Computed properties of Ba2TiRuO6 (Fm-3m)

The starting structure is that of BaTiO3 (R3m), with 1/2 of the Ti replaced by Ru in one ordered arrangement.

The geometry is from PBEsol (420 eV cutoff) under symmetry constraints. Values from the machine-learned potential SevenNet-l3i5 and r2SCAN follow a separate relaxation.

Computing times, on virtual CPUs of a shared Intel Xeon (Granite Rapids) server
Method | k-points | One run
PBEsol | 7×7×7 | 44 s on 1 CPU
r2SCAN | 7×7×7 | 2.3 min on 1 CPU
HSE06 | 4×4×4 | 91 s on 4 CPUs
SevenNet-l3i5 | n/a | 1 s on 1 CPU
One run is the wall time to compute the 10-atom cell from scratch, at fixed geometry with those k-points, plus any analysis of its bands, orbitals and charges, which differs between methods.

The density of states is a broadened average over interpolated bands, and can be 20% or more from the value at the Fermi level itself. Bulk Ba2TiRuO6 was computed with parallel spins. At its relaxed geometry under PBEsol, the lower of two antiparallel starts ends about 40 meV per magnetic atom higher, and no other order was tried.

data_Ba2TiRuO6
_symmetry_space_group_name_H-M 'Fm-3m'
_symmetry_Int_Tables_number 225
_cell_length_a 7.937
_cell_length_b 7.937
_cell_length_c 7.937
_cell_angle_alpha 90
_cell_angle_beta 90
_cell_angle_gamma 90
loop_
_atom_site_label
_atom_site_fract_x
_atom_site_fract_y
_atom_site_fract_z
O1 0 0 0.2489
Ti1 0 0 0
Ru1 0 0 0.5
Ba1 0.25 0.25 0.25

At 0 K, PBEsol finds no imaginary vibration at the zone centre.

Formation energy (eV/atom): PBEsol gives −2.569, SevenNet-l3i5 gives −2.422, r2SCAN gives −2.733
Spin moment per atom (μB): PBEsol gives 0.20, r2SCAN gives 0.20
Volume per atom (Å³): PBEsol gives 12.50, SevenNet-l3i5 gives 13.24, r2SCAN gives 12.77
Bulk modulus (GPa): PBEsol gives 185, SevenNet-l3i5 gives 159
Density of states at E_F (states/eV per atom): PBEsol gives 0.27, r2SCAN gives 0.22
Shear modulus (GPa): PBEsol gives 106, SevenNet-l3i5 gives 85

It has no band gap in PBEsol, and the states at the Fermi level are mainly Ru d and O p.